Relaxed structures: K3InP2

The amount of Ga in K3InP2 was varied, by putting it in place of one In atom in cells of 72, 48 and 24 atoms. In each cell the atoms and the lattice relaxed.

K3InP2 (Ibam), relaxed in HSE06 (our DFT code):
{"group": "Ibam", "cell": {"a": 7.715, "b": 14.511, "c": 6.813}, "sites": [["In", "4b", 0, 0.5, 0.25], ["K", "4a", 0, 0, 0.25], ["K", "8j", 0.1941, 0.3142, 0.5], ["P", "8j", 0.1885, 0.404, 0]]}

K3InP2 (Ibam), relaxed in PBEsol (our DFT code):
{"group": "Ibam", "cell": {"a": 7.62, "b": 14.382, "c": 6.758}, "sites": [["In", "4b", 0, 0.5, 0.25], ["K", "4a", 0, 0, 0.25], ["K", "8j", 0.1958, 0.3151, 0.5], ["P", "8j", 0.1908, 0.4028, 0]]}

K3InP2 (Ibam), relaxed in LDA (GPAW):
{"group": "Ibam", "cell": {"a": 7.436, "b": 14.149, "c": 6.63}, "sites": [["In", "4b", 0, 0.5, 0.25], ["K", "4a", 0, 0, 0.25], ["K", "8j", 0.2023, 0.3168, 0.5], ["P", "8j", 0.1927, 0.4009, 0]]}

K3InP2 (Ibam), relaxed in r2SCAN+D3(BJ)-ATM (our DFT code):
{"group": "Ibam", "cell": {"a": 7.57, "b": 14.444, "c": 6.75}, "sites": [["In", "4b", 0, 0.5, 0.25], ["K", "4a", 0, 0, 0.25], ["K", "8j", 0.2064, 0.3171, 0.5], ["P", "8j", 0.1905, 0.4017, 0]]}

Ga substituting for In in K3InP2 (Ibam), 8.33% Ga, relaxed in HSE06 (our DFT code):
{"group": "C2", "cell": {"a": 24.134, "b": 14.45, "c": 13.6, "beta": 106.37}, "sites": [["Ga", "2b", 0, 0.5, 0.5], ["In", "2a", 0, 0.5, 0], ["In", "4c", 0, 0.5, 0.7475], ["In", "4c", 0.1658, 0.0001, 0.5829], ["In", "4c", 0.166, 0.9999, 0.083], ["In", "4c", 0.166, 0.0004, 0.3334], ["In", "4c", 0.1665, 0.9996, 0.8328], ["K", "2a", 0, 0.9995, 0], ["K", "2b", 0, 0.0005, 0.5], ["K", "4c", 0.0002, 0, 0.7498], ["K", "4c", 0.0641, 0.3146, 0.1549], ["K", "4c", 0.0644, 0.6851, 0.9093], ["K", "4c", 0.0651, 0.681, 0.4136], ["K", "4c", 0.0655, 0.3193, 0.6517], ["K", "4c", 0.1013, 0.1884, 0.426], ["K", "4c", 0.1015, 0.8118, 0.6758], ["K", "4c", 0.1016, 0.8134, 0.1793], ["K", "4c", 0.1019, 0.1865, 0.9221], ["K", "4c", 0.1662, 0.5013, 0.8315], ["K", "4c", 0.1663, 0.4987, 0.3347], ["K", "4c", 0.167, 0.4997, 0.0837], ["K", "4c", 0.168, 0.5003, 0.5838], ["K", "4c", 0.2303, 0.8137, 0.4904], ["K", "4c", 0.2304, 0.186, 0.2396], ["K", "4c", 0.2315, 0.1856, 0.7398], ["K", "4c", 0.2316, 0.8146, 0.9922], ["P", "4c", 0.0606, 0.4097, 0.4139], ["P", "4c", 0.0607, 0.5903, 0.6468], ["P", "4c", 0.0629, 0.595, 0.1574], ["P", "4c", 0.063, 0.405, 0.9056], ["P", "4c", 0.1032, 0.0966, 0.1767], ["P", "4c", 0.1032, 0.903, 0.4267], ["P", "4c", 0.1036, 0.9031, 0.9263], ["P", "4c", 0.1037, 0.0973, 0.677], ["P", "4c", 0.2288, 0.0968, 0.4898], ["P", "4c", 0.229, 0.9041, 0.2397], ["P", "4c", 0.2292, 0.9033, 0.7388], ["P", "4c", 0.2294, 0.0957, 0.9899]]}

Ga substituting for In in K3InP2 (Ibam), 8.33% Ga, relaxed in PBEsol (our DFT code):
{"group": "C2", "cell": {"a": 23.851, "b": 14.316, "c": 13.492, "beta": 106.43}, "sites": [["Ga", "2b", 0, 0.5, 0.5], ["In", "2a", 0, 0.5, 0], ["In", "4c", 0, 0.5, 0.7476], ["In", "4c", 0.1657, 0, 0.5828], ["In", "4c", 0.1659, 0.0003, 0.3334], ["In", "4c", 0.1659, 0, 0.0829], ["In", "4c", 0.1665, 0.9997, 0.8328], ["K", "2a", 0, 0.9994, 0], ["K", "2b", 0, 0.0006, 0.5], ["K", "4c", 0.0003, 0, 0.7497], ["K", "4c", 0.0645, 0.3155, 0.1551], ["K", "4c", 0.065, 0.6841, 0.9096], ["K", "4c", 0.0656, 0.68, 0.4137], ["K", "4c", 0.066, 0.3203, 0.6521], ["K", "4c", 0.1008, 0.1877, 0.4257], ["K", "4c", 0.101, 0.8124, 0.6756], ["K", "4c", 0.1011, 0.8143, 0.1789], ["K", "4c", 0.1013, 0.1856, 0.9219], ["K", "4c", 0.1662, 0.5016, 0.8315], ["K", "4c", 0.1663, 0.4984, 0.3348], ["K", "4c", 0.1671, 0.4997, 0.0838], ["K", "4c", 0.1682, 0.5003, 0.5839], ["K", "4c", 0.2307, 0.8146, 0.4906], ["K", "4c", 0.2308, 0.1851, 0.2398], ["K", "4c", 0.232, 0.1847, 0.7399], ["K", "4c", 0.2321, 0.8156, 0.9925], ["P", "4c", 0.0613, 0.409, 0.4144], ["P", "4c", 0.0614, 0.591, 0.6469], ["P", "4c", 0.0637, 0.596, 0.1578], ["P", "4c", 0.0638, 0.404, 0.9061], ["P", "4c", 0.1023, 0.0977, 0.1763], ["P", "4c", 0.1024, 0.9017, 0.4263], ["P", "4c", 0.1029, 0.9019, 0.9259], ["P", "4c", 0.1029, 0.0986, 0.6766], ["P", "4c", 0.2295, 0.0978, 0.4902], ["P", "4c", 0.2297, 0.9031, 0.24], ["P", "4c", 0.2299, 0.9023, 0.7391], ["P", "4c", 0.2301, 0.0968, 0.9902]]}

Ga substituting for In in K3InP2 (Ibam), 8.33% Ga, relaxed in r2SCAN (our DFT code):
{"group": "C2", "cell": {"a": 24.024, "b": 14.44, "c": 13.575, "beta": 106.41}, "sites": [["Ga", "2b", 0, 0.5, 0.5], ["In", "2a", 0, 0.5, 0], ["In", "4c", 0, 0.5, 0.7475], ["In", "4c", 0.1658, 0.0001, 0.5829], ["In", "4c", 0.1659, 0.0004, 0.3333], ["In", "4c", 0.166, 0.9999, 0.083], ["In", "4c", 0.1665, 0.9996, 0.8328], ["K", "2a", 0, 0.9994, 0], ["K", "2b", 0, 0.0006, 0.5], ["K", "4c", 0.0003, 0, 0.7498], ["K", "4c", 0.066, 0.3168, 0.1564], ["K", "4c", 0.0665, 0.6829, 0.9099], ["K", "4c", 0.067, 0.6791, 0.414], ["K", "4c", 0.0674, 0.3212, 0.6532], ["K", "4c", 0.0993, 0.1865, 0.4252], ["K", "4c", 0.0995, 0.8137, 0.6745], ["K", "4c", 0.0996, 0.8154, 0.1777], ["K", "4c", 0.0998, 0.1845, 0.9217], ["K", "4c", 0.1662, 0.5016, 0.8313], ["K", "4c", 0.1663, 0.4984, 0.3349], ["K", "4c", 0.1671, 0.4997, 0.0838], ["K", "4c", 0.168, 0.5003, 0.5837], ["K", "4c", 0.2321, 0.8156, 0.4909], ["K", "4c", 0.2323, 0.1841, 0.2409], ["K", "4c", 0.2335, 0.1836, 0.741], ["K", "4c", 0.2337, 0.8167, 0.993], ["P", "4c", 0.0608, 0.409, 0.4141], ["P", "4c", 0.0608, 0.591, 0.6466], ["P", "4c", 0.0633, 0.5958, 0.1576], ["P", "4c", 0.0634, 0.4042, 0.9058], ["P", "4c", 0.1028, 0.0975, 0.1765], ["P", "4c", 0.1028, 0.9021, 0.4266], ["P", "4c", 0.1034, 0.9021, 0.9262], ["P", "4c", 0.1034, 0.0983, 0.6769], ["P", "4c", 0.229, 0.0976, 0.4899], ["P", "4c", 0.2293, 0.9033, 0.2399], ["P", "4c", 0.2295, 0.9025, 0.739], ["P", "4c", 0.2297, 0.0966, 0.99]]}

Ga substituting for In in K3InP2 (Ibam), 8.33% Ga, relaxed in r2SCAN+D3(BJ)-ATM (our DFT code):
{"group": "C2", "cell": {"a": 23.701, "b": 14.381, "c": 13.472, "beta": 106.51}, "sites": [["Ga", "2b", 0, 0.5, 0.5], ["In", "2a", 0, 0.5, 0], ["In", "4c", 0, 0.5, 0.7475], ["In", "4c", 0.1658, 0.0001, 0.5829], ["In", "4c", 0.1658, 0.0003, 0.3333], ["In", "4c", 0.1661, 0.9999, 0.083], ["In", "4c", 0.1664, 0.9997, 0.8328], ["K", "2a", 0, 0.9993, 0], ["K", "2b", 0, 0.0007, 0.5], ["K", "4c", 0.0003, 0, 0.7498], ["K", "4c", 0.068, 0.3177, 0.1578], ["K", "4c", 0.0685, 0.6819, 0.9105], ["K", "4c", 0.069, 0.6785, 0.4144], ["K", "4c", 0.0694, 0.3218, 0.6548], ["K", "4c", 0.0973, 0.1858, 0.4243], ["K", "4c", 0.0975, 0.8144, 0.6734], ["K", "4c", 0.0976, 0.8163, 0.1762], ["K", "4c", 0.0978, 0.1836, 0.9212], ["K", "4c", 0.1662, 0.5018, 0.8312], ["K", "4c", 0.1663, 0.4982, 0.335], ["K", "4c", 0.167, 0.4997, 0.0838], ["K", "4c", 0.1678, 0.5003, 0.5836], ["K", "4c", 0.234, 0.8165, 0.4915], ["K", "4c", 0.2343, 0.1832, 0.2421], ["K", "4c", 0.2356, 0.1827, 0.7423], ["K", "4c", 0.2358, 0.8176, 0.9939], ["P", "4c", 0.061, 0.4075, 0.4141], ["P", "4c", 0.0611, 0.5924, 0.6468], ["P", "4c", 0.0636, 0.5972, 0.1578], ["P", "4c", 0.0638, 0.4028, 0.906], ["P", "4c", 0.1025, 0.9007, 0.4264], ["P", "4c", 0.1025, 0.0989, 0.1763], ["P", "4c", 0.1031, 0.9007, 0.9261], ["P", "4c", 0.1031, 0.0997, 0.6767], ["P", "4c", 0.2294, 0.0989, 0.49], ["P", "4c", 0.2296, 0.9019, 0.2401], ["P", "4c", 0.2298, 0.9011, 0.7391], ["P", "4c", 0.23, 0.098, 0.9902]]}

Ga substituting for In in K3InP2 (Ibam), 12.5% Ga, relaxed in HSE06 (our DFT code):
48
Lattice="-7.7218 0 6.7941 -7.7214 0 -6.7936 0.0002 -14.4159 -6.7938" pbc="T T T"
P -5.32 -13.021 -10.191
K -10.072 -11.713 -10.199
In -7.721 -7.208 -8.527
P -10.132 -13.015 -6.795
P -2.401 -13.021 -6.793
K -13.093 -11.713 -6.785
K -5.352 -11.724 -6.836
K -9.196 -9.889 -6.768
P -6.263 -8.579 -6.808
P -9.18 -5.837 -6.808
K -6.247 -4.527 -6.771
K -7.721 -14.404 -5.095
K -11.566 -7.207 -5.095
In -7.721 -7.208 -5.095
K -3.877 -7.207 -5.095
K -7.721 -0.012 -5.095
K -13.924 -9.815 -3.475
P -1.404 -8.516 -3.511
P -14.039 -5.9 -3.51
K -1.519 -4.601 -3.474
P -5.311 -13.015 -3.395
K -10.091 -11.724 -3.354
K -6.247 -9.889 -3.422
P -9.18 -8.579 -3.382
P -6.263 -5.837 -3.382
K -9.196 -4.527 -3.42
K -5.352 -2.692 -3.355
P -10.132 -1.401 -3.395
K -3.861 -7.253 -1.698
K -11.582 -7.164 -1.698
In -7.721 -7.208 -1.663
In -11.582 0 -1.698
K -7.726 0 -1.698
In -3.861 0 -1.698
K -10.072 -2.703 0.01
K -2.369 -2.692 -0.041
P -13.033 -1.401 -0.001
P -5.32 -1.395 0.001
K -9.241 -9.815 0.079
P -6.318 -8.516 0.114
P -9.125 -5.9 0.114
K -6.202 -4.601 0.077
Ga -7.722 -7.208 1.699
In -11.582 0 1.701
In -3.861 0 1.696
K -5.371 -2.703 3.387
P -10.123 -1.395 3.397
K -7.717 0 5.096

Ga substituting for In in K3InP2 (Ibam), 12.5% Ga, relaxed in PBEsol (our DFT code):
48
Lattice="-7.6295 0 6.7412 -7.6295 0 -6.7412 0 -14.2798 -6.7412" pbc="T T T"
P -5.274 -12.882 -10.112
K -9.941 -11.613 -10.12
In -7.63 -7.14 -8.46
K -5.3 -11.627 -6.782
P -6.17 -8.513 -6.756
P -9.089 -5.767 -6.756
P -9.994 -12.877 -6.743
P -2.355 -12.882 -6.741
K -12.948 -11.613 -6.733
K -9.096 -9.782 -6.717
K -6.163 -4.498 -6.719
K -7.629 -14.268 -5.056
K -11.426 -7.14 -5.056
In -7.629 -7.14 -5.056
K -3.833 -7.14 -5.056
K -7.629 -0.011 -5.056
P -1.402 -8.447 -3.487
P -13.858 -5.832 -3.486
P -5.265 -12.877 -3.369
K -6.163 -9.782 -3.395
K -13.745 -9.709 -3.446
P -9.089 -8.513 -3.356
P -6.17 -5.767 -3.356
K -1.514 -4.571 -3.445
K -9.096 -4.498 -3.393
P -9.994 -1.403 -3.369
K -9.959 -11.627 -3.33
K -5.3 -2.652 -3.331
K -3.815 -7.192 -1.685
K -11.444 -7.088 -1.685
In -7.629 -7.14 -1.652
In -11.444 0 -1.685
K -7.635 0 -1.685
In -3.815 0 -1.685
K -9.941 -2.666 0.009
K -2.33 -2.652 -0.039
P -12.894 -1.403 -0.001
P -5.274 -1.398 0.001
K -9.143 -9.709 0.075
P -6.228 -8.447 0.116
P -9.031 -5.832 0.116
K -6.116 -4.571 0.074
Ga -7.629 -7.14 1.685
In -11.444 0 1.688
In -3.815 0 1.683
K -5.318 -2.666 3.361
P -9.985 -1.398 3.37
K -7.624 0 5.056

Ga substituting for In in K3InP2 (Ibam), 12.5% Ga, relaxed in r2SCAN (our DFT code):
48
Lattice="-7.6848 0 6.7806 -7.6851 0 -6.781 -0.0001 -14.4058 -6.7808" pbc="T T T"
P -5.303 -13 -10.173
K -9.977 -11.733 -10.183
In -7.685 -7.203 -8.511
P -10.078 -12.993 -6.783
P -2.383 -13 -6.78
K -13.078 -11.733 -6.769
K -5.371 -11.745 -6.817
K -9.195 -9.851 -6.764
P -6.224 -8.584 -6.796
P -9.146 -5.821 -6.796
K -6.175 -4.555 -6.76
K -7.685 -14.391 -5.086
K -11.513 -7.204 -5.086
In -7.685 -7.203 -5.086
K -3.857 -7.204 -5.086
K -7.685 -0.015 -5.086
K -13.811 -9.78 -3.46
P -1.399 -8.52 -3.506
P -13.97 -5.885 -3.507
K -1.558 -4.625 -3.461
P -5.292 -12.993 -3.388
K -9.999 -11.745 -3.355
K -6.175 -9.851 -3.408
P -9.146 -8.584 -3.376
P -6.224 -5.821 -3.376
K -9.196 -4.555 -3.411
K -5.371 -2.66 -3.353
P -10.078 -1.413 -3.388
K -3.842 -7.257 -1.695
In -7.685 -7.203 -1.66
K -11.527 -7.148 -1.695
In -11.527 0 -1.695
K -7.69 0 -1.695
In -3.842 0 -1.695
K -9.977 -2.673 0.01
K -2.314 -2.66 -0.038
P -12.977 -1.413 -0.002
P -5.303 -1.406 0.001
K -9.243 -9.78 0.069
P -6.286 -8.52 0.116
P -9.084 -5.885 0.116
K -6.127 -4.625 0.071
Ga -7.685 -7.203 1.695
In -11.527 0 1.697
In -3.842 0 1.693
K -5.393 -2.673 3.38
P -10.067 -1.406 3.389
K -7.68 0 5.086

Ga substituting for In in K3InP2 (Ibam), 12.5% Ga, relaxed in r2SCAN+D3(BJ)-ATM (our DFT code):
48
Lattice="-7.578 0 6.7294 -7.5786 0 -6.73 -0.0003 -14.3462 -6.7297" pbc="T T T"
P -5.238 -12.927 -10.096
K -9.793 -11.694 -10.107
In -7.578 -7.173 -8.447
K -5.341 -11.71 -6.762
P -9.931 -12.918 -6.732
P -2.341 -12.927 -6.728
K -12.943 -11.694 -6.718
K -9.111 -9.796 -6.717
P -6.129 -8.568 -6.745
P -9.028 -5.778 -6.744
K -6.046 -4.55 -6.713
K -7.578 -14.33 -5.048
K -11.357 -7.174 -5.048
In -7.578 -7.174 -5.048
K -3.8 -7.174 -5.047
K -7.578 -0.016 -5.048
P -1.385 -8.506 -3.478
P -13.772 -5.84 -3.48
P -5.226 -12.918 -3.363
K -6.046 -9.796 -3.379
K -13.573 -9.731 -3.426
P -9.028 -8.568 -3.35
P -6.129 -5.778 -3.351
K -9.111 -4.55 -3.383
K -1.584 -4.615 -3.427
P -9.931 -1.428 -3.363
K -9.816 -11.71 -3.334
K -5.341 -2.636 -3.332
K -3.789 -7.235 -1.683
K -11.367 -7.11 -1.683
In -11.367 0 -1.683
K -7.584 0 -1.683
In -3.789 0 -1.683
In -7.579 -7.173 -1.649
K -9.792 -2.652 0.01
K -2.237 -2.636 -0.033
P -12.804 -1.428 -0.003
P -5.237 -1.419 0.001
K -9.162 -9.731 0.06
P -6.194 -8.506 0.113
P -8.963 -5.84 0.114
K -5.995 -4.615 0.062
Ga -7.578 -7.173 1.682
In -11.367 0 1.683
In -3.789 0 1.681
K -5.365 -2.652 3.354
P -9.919 -1.419 3.363
K -7.572 0 5.047

Ga substituting for In in K3InP2 (Ibam), 25% Ga, relaxed in HSE06 (our DFT code):
24
Lattice="3.8605 7.1632 3.386 3.8605 -7.1632 3.386 7.728 0 -6.7799" pbc="T T T"
K 7.727 0.041 -5.086
K 9.258 4.546 -3.454
K 10.057 -2.618 -3.331
P 10.183 1.306 -3.282
In 3.863 0.012 -1.696
K 7.71 0.005 -1.697
Ga 11.588 -0.008 -1.7
K 5.333 -2.675 -0.074
P 10.185 -1.317 -0.121
P 12.993 1.306 -0.118
K 10.074 2.605 -0.113
P 6.268 -5.784 -0.02
K 9.212 -4.472 0.005
P 2.401 -1.373 0.008
P 5.319 1.379 0.015
P 9.185 5.791 -0.014
K 6.254 4.488 0.068
In 3.859 -0.003 1.726
K 7.724 -0.048 1.69
In 11.588 -0.003 1.654
K 6.235 -4.472 3.375
P 5.262 -1.317 3.501
K 5.373 2.605 3.493
K 7.737 0.005 5.078

Ga substituting for In in K3InP2 (Ibam), 25% Ga, relaxed in PBEsol (our DFT code):
24
Lattice="3.8163 7.0917 3.3609 3.8163 -7.0917 3.3609 7.6399 0 -6.7303" pbc="T T T"
K 7.639 0.047 -5.049
K 9.163 4.511 -3.429
K 9.931 -2.581 -3.308
P 10.051 1.306 -3.255
In 3.819 0.011 -1.684
K 7.62 0.005 -1.685
Ga 11.455 -0.007 -1.688
K 5.28 -2.635 -0.071
P 10.055 -1.314 -0.123
P 12.859 1.306 -0.121
K 9.948 2.565 -0.109
P 6.178 -5.713 -0.021
K 9.115 -4.437 0.006
P 2.356 -1.374 0.008
P 5.276 1.379 0.015
P 9.099 5.718 -0.014
K 6.175 4.457 0.065
In 11.457 -0.003 1.643
K 7.635 -0.055 1.677
In 3.813 -0.003 1.712
K 6.156 -4.437 3.348
P 5.216 -1.314 3.478
K 5.323 2.565 3.464
K 7.651 0.005 5.04

Ga substituting for In in K3InP2 (Ibam), 25% Ga, relaxed in r2SCAN (our DFT code):
24
Lattice="3.8432 7.1564 3.379 3.8432 -7.1564 3.379 7.6934 0 -6.7658" pbc="T T T"
K 7.693 0.051 -5.075
K 9.264 4.568 -3.439
K 9.965 -2.589 -3.333
P 10.134 1.316 -3.272
In 3.846 0.012 -1.692
K 7.677 0.005 -1.692
Ga 11.536 -0.008 -1.696
K 5.348 -2.642 -0.064
P 10.138 -1.327 -0.122
P 12.937 1.316 -0.12
K 9.985 2.574 -0.101
P 6.231 -5.766 -0.021
K 9.213 -4.496 -0.001
P 2.381 -1.383 0.008
P 5.304 1.39 0.015
P 9.154 5.774 -0.014
K 6.187 4.514 0.058
K 7.689 -0.058 1.687
In 3.84 -0.003 1.723
In 11.538 -0.003 1.651
K 6.165 -4.496 3.374
P 5.24 -1.327 3.495
K 5.393 2.574 3.474
K 7.701 0.005 5.065

Ga substituting for In in K3InP2 (Ibam), 25% Ga, relaxed in LDA (GPAW):
24
Lattice="3.7268 6.9802 3.2989 3.7268 -6.9802 3.2989 7.4608 0 -6.606" pbc="T T T"
K 7.46 0.049 -4.956
K 8.993 4.458 -3.36
K 9.653 -2.523 -3.252
P 9.799 1.322 -3.205
In 3.73 0.009 -1.653
K 7.444 0.005 -1.653
Ga 11.187 -0.005 -1.657
K 5.202 -2.566 -0.057
P 9.803 -1.327 -0.11
P 12.574 1.322 -0.108
K 9.668 2.505 -0.094
P 6.019 -5.598 -0.021
K 8.945 -4.395 0.002
P 2.285 -1.379 0.008
P 5.167 1.382 0.014
P 8.901 5.601 -0.014
K 5.984 4.414 0.051
K 7.456 -0.058 1.646
In 11.19 -0.003 1.614
In 3.723 -0.003 1.679
K 5.967 -4.395 3.29
P 5.11 -1.327 3.403
K 5.244 2.505 3.387
K 7.469 0.005 4.946

Ga substituting for In in K3InP2 (Ibam), 25% Ga, relaxed in r2SCAN+D3(BJ)-ATM (our DFT code):
24
Lattice="3.7907 7.1262 3.3535 3.7907 -7.1262 3.3535 7.5881 0 -6.7147" pbc="T T T"
K 7.587 0.059 -5.037
K 9.184 4.555 -3.406
K 9.782 -2.571 -3.314
P 9.99 1.332 -3.248
In 3.793 0.012 -1.68
K 7.576 0.005 -1.678
Ga 11.378 -0.008 -1.683
K 5.316 -2.617 -0.055
P 9.995 -1.342 -0.119
P 12.766 1.332 -0.119
K 9.804 2.553 -0.089
P 6.137 -5.723 -0.021
K 9.13 -4.489 -0.003
P 2.338 -1.396 0.008
P 5.24 1.403 0.016
K 6.061 4.509 0.049
P 9.039 5.731 -0.013
In 11.382 -0.003 1.639
K 7.584 -0.066 1.674
In 3.786 -0.003 1.709
K 6.038 -4.489 3.35
K 5.364 2.553 3.437
P 5.172 -1.342 3.467
K 7.592 0.005 5.026
